Relaxed structures: NbIr

In NbIr, every Nb atom was replaced by Cu or Ru. Each began in the structure of NbIr, and the atoms and the lattice relaxed within its symmetry.

NbIr (P4/mmm), relaxed in optB86b-vdW (VASP):
{"group": "P4/mmm", "cell": {"a": 2.86, "c": 3.875}, "sites": [["Ir", "1a", 0, 0, 0], ["Nb", "1d", 0.5, 0.5, 0.5]]}

CuIr (P4/mmm), relaxed in optB86b-vdW (VASP):
{"group": "P4/mmm", "cell": {"a": 2.661, "c": 3.738}, "sites": [["Cu", "1d", 0.5, 0.5, 0.5], ["Ir", "1a", 0, 0, 0]]}

CuIr (P4/mmm), relaxed in vdW-DF-cx (SIESTA):
{"group": "P4/mmm", "cell": {"a": 2.656, "c": 3.709}, "sites": [["Cu", "1d", 0.5, 0.5, 0.5], ["Ir", "1a", 0, 0, 0]]}
